Relaxed structures from a DFT study of GaAs (F-43m) with Zn on 1.56% of the Ga sites (3.4×10²⁰ cm⁻³); periodic array of neutral dopants, at the undoped r2SCAN lattice

They can include metastable forms, forms that only their symmetry keeps from distorting, and reference structures, such as a clean host or a free molecule. Many lattices were held, and may come from another functional.

A doped cell (64 As, 63 Ga and 1 Zn atoms), relaxed in r2SCAN on the undoped crystal's lattice:
128
Lattice="0 11.336 11.336 11.336 0 11.336 11.336 11.336 0" pbc="T T T"
Zn 0 0 0
Ga 2.822 2.822 0.025
Ga 5.668 5.668 0.003
Ga 8.514 8.514 0.025
As 1.405 1.405 1.405
As 4.254 4.254 1.416
As 7.082 7.082 1.416
As 9.931 9.931 1.405
Ga 2.822 0.025 2.822
Ga 0.025 2.822 2.822
Ga 5.666 2.835 2.835
Ga 2.835 5.666 2.835
Ga 8.501 5.67 2.835
Ga 5.67 8.501 2.835
Ga 11.311 8.514 2.822
Ga 8.514 11.311 2.822
As 12.752 9.92 4.241
As 9.92 12.752 4.241
As 4.254 1.416 4.254
As 1.416 4.254 4.254
As 7.085 4.251 4.251
As 4.251 7.085 4.251
As 9.92 7.082 4.254
As 7.082 9.92 4.254
Ga 5.668 0.003 5.668
Ga 2.835 2.835 5.666
Ga 8.501 2.835 5.67
Ga 0.003 5.668 5.668
Ga 5.668 5.668 5.668
Ga 11.332 5.668 5.668
Ga 2.835 8.501 5.67
Ga 8.501 8.501 5.666
Ga 14.165 8.507 5.663
Ga 5.668 11.332 5.668
Ga 11.336 11.336 5.658
Ga 8.507 14.165 5.663
As 7.082 1.416 7.082
As 4.251 4.251 7.085
As 9.92 4.254 7.082
As 1.416 7.082 7.082
As 7.085 7.085 7.085
As 12.753 7.084 7.084
As 4.254 9.92 7.082
As 9.92 9.92 7.084
As 15.588 9.919 7.084
As 7.084 12.753 7.084
As 12.752 12.752 7.084
As 9.919 15.588 7.084
Ga 8.514 0.025 8.514
Ga 5.67 2.835 8.501
Ga 11.311 2.822 8.514
Ga 2.835 5.67 8.501
Ga 8.501 5.666 8.501
Ga 14.165 5.663 8.507
Ga 0.025 8.514 8.514
Ga 5.666 8.501 8.501
Ga 11.335 8.501 8.501
Ga 17.009 8.507 8.507
Ga 2.822 11.311 8.514
Ga 8.501 11.335 8.501
Ga 14.171 11.337 8.501
Ga 5.663 14.165 8.507
Ga 11.337 14.171 8.501
Ga 8.507 17.009 8.507
As 9.931 1.405 9.931
As 12.752 4.241 9.92
As 7.082 4.254 9.92
As 4.254 7.082 9.92
As 9.92 7.084 9.92
As 15.588 7.084 9.919
As 1.405 9.931 9.931
As 7.084 9.92 9.92
As 12.753 9.919 9.919
As 18.431 9.92 9.92
As 4.241 12.752 9.92
As 9.919 12.753 9.919
As 15.588 12.752 9.92
As 7.084 15.588 9.919
As 12.752 15.588 9.92
As 9.92 18.431 9.92
Ga 8.514 2.822 11.311
Ga 5.668 5.668 11.332
Ga 11.336 5.658 11.336
Ga 2.822 8.514 11.311
Ga 8.501 8.501 11.335
Ga 14.171 8.501 11.337
Ga 5.658 11.336 11.336
Ga 11.336 11.336 11.336
Ga 17.014 11.336 11.336
Ga 8.501 14.171 11.337
Ga 14.171 14.171 11.335
Ga 11.336 17.014 11.336
As 9.92 4.241 12.752
As 7.084 7.084 12.753
As 12.752 7.084 12.752
As 4.241 9.92 12.752
As 9.919 9.919 12.753
As 15.588 9.92 12.752
As 7.084 12.752 12.752
As 12.753 12.753 12.753
As 18.431 12.752 12.752
As 9.92 15.588 12.752
As 15.588 15.588 12.753
As 12.752 18.431 12.752
Ga 8.507 5.663 14.165
Ga 5.663 8.507 14.165
Ga 11.337 8.501 14.171
Ga 8.501 11.337 14.171
Ga 14.171 11.335 14.171
Ga 11.335 14.171 14.171
Ga 17.009 14.165 14.165
Ga 14.165 17.009 14.165
As 9.919 7.084 15.588
As 7.084 9.919 15.588
As 12.752 9.92 15.588
As 9.92 12.752 15.588
As 15.588 12.753 15.588
As 12.753 15.588 15.588
As 18.422 15.586 15.586
As 15.586 18.422 15.586
Ga 8.507 8.507 17.009
Ga 11.336 11.336 17.014
Ga 14.165 14.165 17.009
Ga 17.004 17.004 17.004
As 9.92 9.92 18.431
As 12.752 12.752 18.431
As 15.586 15.586 18.422
As 18.422 18.422 18.422
